Relaxed structures: HfTiO4

One point defect at a time was put into HfTiO4: O vacancy (site 1 of 4); O vacancy (site 4 of 4); Ti vacancy. The perfect cell has 24 atoms. Its lattice was held, and the atoms relaxed.

A neutral O vacancy (site 1 of 4) in HfTiO4 (P21), 24-atom cell, relaxed in PBEsol:
23
Lattice="-4.8344 4.9337 0.004 -4.8344 -4.9337 0.004 4.8302 0 5.0834" pbc="T T T"
Ti -8.356 1.205 0.135
Ti -3.5 1.254 0.169
O -4.562 -0.609 0.649
O -4.608 4.372 0.646
O -2.291 -2.491 1.146
O -2.149 2.443 1.159
O -7.059 -0.033 1.294
O -2.243 -0.011 1.299
O -4.419 1.79 1.854
Hf -3.532 -1.225 2.391
Hf -3.547 3.684 2.356
Hf -1.316 -3.739 2.723
Hf -1.293 1.2 2.733
O -5.294 -0.693 3.229
O -0.452 -0.698 3.223
O -2.603 -2.493 3.781
O -2.576 2.444 3.77
O -2.642 -0.009 3.929
O 2.154 -0.01 3.949
O -0.204 1.848 4.387
O -0.262 -3.062 4.518
Ti -1.266 -1.247 4.948
Ti 3.483 -1.209 4.937

A neutral O vacancy (site 4 of 4) in HfTiO4 (P21), 24-atom cell, relaxed in PBEsol:
23
Lattice="-4.8344 4.9337 0.004 -4.8344 -4.9337 0.004 4.8302 0 5.0834" pbc="T T T"
Ti -3.493 -3.672 0.145
Ti -3.525 1.266 0.186
O -4.556 -0.606 0.612
O -4.571 4.297 0.606
O -2.142 -2.459 1.138
O -2.174 2.463 1.166
O -7.091 -0.01 1.258
O -2.263 -0.004 1.349
O -4.341 -3.186 1.888
O -4.401 1.773 1.868
Hf -3.577 -1.283 2.318
Hf -3.554 3.661 2.374
Hf -1.31 -3.704 2.749
Hf -1.249 1.195 2.713
O -5.295 -0.706 3.216
O -0.501 -0.698 3.21
O -2.6 -2.384 3.81
O -2.608 2.344 3.782
O 2.16 -0.004 3.945
O -0.259 -3.13 4.453
O -0.239 1.853 4.459
Ti -1.299 3.712 4.939
Ti -1.326 -1.195 4.967

A neutral Ti vacancy in HfTiO4 (P21), 24-atom cell, spin-polarized, relaxed in PBEsol:
23
Lattice="-4.8344 4.9337 0.004 -4.8344 -4.9337 0.004 4.8302 0 5.0834" pbc="T T T"
Ti -3.52 1.234 0.161
O -4.582 -0.549 0.635
O -4.657 3.998 0.623
O -2.177 2.45 1.07
O -2.24 -0.008 1.21
O -1.974 -2.391 1.288
O -6.971 -0.068 1.365
O -4.305 1.701 1.95
O -4.446 -3.079 1.957
Hf -3.522 -1.265 2.314
Hf -3.519 3.695 2.333
Hf -1.296 -3.725 2.723
Hf -1.361 1.188 2.685
O -0.414 -0.697 3.209
O -5.2 -0.632 3.35
O -2.496 2.541 3.673
O -2.658 -2.521 3.805
O -2.599 -0.082 3.844
O 2.13 0.015 3.915
O -0.273 1.738 4.419
O -0.462 -2.871 4.59
Ti 3.372 -1.306 4.902
Ti -1.389 -1.111 4.924
